Relaxed structures: TiCrC2

One point defect at a time was put into TiCrC2: Cr vacancy; Ti-on-Cr antisite; N interstitial. The perfect cell has 28 atoms. Its lattice was held, and the atoms relaxed.

A neutral Cr vacancy in TiCrC2 (R-3m), 28-atom cell, relaxed in PBEsol (VASP):
{"group": "R-3", "cell": {"a": 7.752, "c": 14.427}, "sites": [["C", "6c", 0, 0, 0.254], ["C", "18f", 0.0464, 0.8079, 0.4122], ["C", "18f", 0.0505, 0.8073, 0.9224], ["Cr", "18f", 0.0531, 0.8059, 0.668], ["Ti", "3b", 0, 0, 0.5], ["Ti", "18f", 0.0515, 0.816, 0.1636]]}

A neutral Ti-on-Cr antisite in TiCrC2 (R-3m), 28-atom cell, relaxed in PBEsol (VASP):
{"group": "R-3", "cell": {"a": 7.752, "c": 14.427}, "sites": [["C", "6c", 0, 0, 0.254], ["C", "18f", 0.0478, 0.8103, 0.4124], ["C", "18f", 0.0498, 0.8059, 0.92], ["Cr", "18f", 0.0436, 0.8103, 0.6663], ["Ti", "3a", 0, 0, 0], ["Ti", "3b", 0, 0, 0.5], ["Ti", "18f", 0.0485, 0.8105, 0.166]]}

A neutral N interstitial in TiCrC2 (R-3m), 28-atom cell, spin-polarized, relaxed in PBEsol (VASP):
{"group": "R3", "cell": {"a": 7.752, "c": 14.427}, "sites": [["C", "3a", 0, 0, 0.2675], ["C", "3a", 0, 0, 0.7433], ["C", "9b", 0.0443, 0.8085, 0.9165], ["C", "9b", 0.0476, 0.8108, 0.4136], ["C", "9b", 0.1426, 0.4316, 0.2577], ["C", "9b", 0.1636, 0.4516, 0.7478], ["Cr", "3a", 0, 0, 0.9676], ["Cr", "9b", 0.0542, 0.8137, 0.6683], ["Cr", "9b", 0.1357, 0.4154, 0.0044], ["N", "3a", 0, 0, 0.092], ["Ti", "3a", 0, 0, 0.5005], ["Ti", "9b", 0.0527, 0.8071, 0.1806], ["Ti", "9b", 0.1379, 0.4255, 0.4955]]}
